Relaxed structures: Ga2AlBAs4

In Ga2AlBAs4, every As atom was replaced by N or Sb. Each began in the structure of Ga2AlBAs4, and the atoms and the lattice relaxed within its symmetry.

Ga2AlBAs4 (P-42m), relaxed in LDA (GPAW):
{"group": "P-42m", "cell": {"a": 5.43, "c": 5.38}, "sites": [["Al", "1d", 0.5, 0.5, 0], ["As", "4n", 0.2278, 0.2278, 0.226], ["B", "1a", 0, 0, 0], ["Ga", "2f", 0, 0.5, 0.5]]}

Ga2AlBAs4 (P-42m), relaxed in SCAN+rVV10 (VASP):
{"group": "P-42m", "cell": {"a": 5.455, "c": 5.415}, "sites": [["Al", "1d", 0.5, 0.5, 0], ["As", "4n", 0.2288, 0.2288, 0.2274], ["B", "1a", 0, 0, 0], ["Ga", "2f", 0, 0.5, 0.5]]}

Ga2AlBN4 (P-42m), relaxed in LDA (GPAW):
{"group": "P-42m", "cell": {"a": 4.246, "c": 4.24}, "sites": [["Al", "1d", 0.5, 0.5, 0], ["B", "1a", 0, 0, 0], ["Ga", "2f", 0, 0.5, 0.5], ["N", "4n", 0.2253, 0.2253, 0.2112]]}

Ga2AlBN4 (P-42m), relaxed in SCAN+rVV10 (VASP):
{"group": "P-42m", "cell": {"a": 4.244, "c": 4.245}, "sites": [["Al", "1d", 0.5, 0.5, 0], ["B", "1a", 0, 0, 0], ["Ga", "2f", 0, 0.5, 0.5], ["N", "4n", 0.227, 0.227, 0.2156]]}

Ga2AlBSb4 (P-42m), relaxed in PBEsol (VASP):
{"group": "P-42m", "cell": {"a": 5.926, "c": 5.88}, "sites": [["Al", "1d", 0.5, 0.5, 0], ["B", "1a", 0, 0, 0], ["Ga", "2f", 0, 0.5, 0.5], ["Sb", "4n", 0.2291, 0.2291, 0.2302]]}

Ga2AlBSb4 (P-42m), relaxed in LDA (GPAW):
{"group": "P-42m", "cell": {"a": 5.862, "c": 5.814}, "sites": [["Al", "1d", 0.5, 0.5, 0], ["B", "1a", 0, 0, 0], ["Ga", "2f", 0, 0.5, 0.5], ["Sb", "4n", 0.229, 0.229, 0.2298]]}

Ga2AlBSb4 (P-42m), relaxed in SCAN+rVV10 (VASP):
{"group": "P-42m", "cell": {"a": 5.919, "c": 5.879}, "sites": [["Al", "1d", 0.5, 0.5, 0], ["B", "1a", 0, 0, 0], ["Ga", "2f", 0, 0.5, 0.5], ["Sb", "4n", 0.23, 0.23, 0.2311]]}
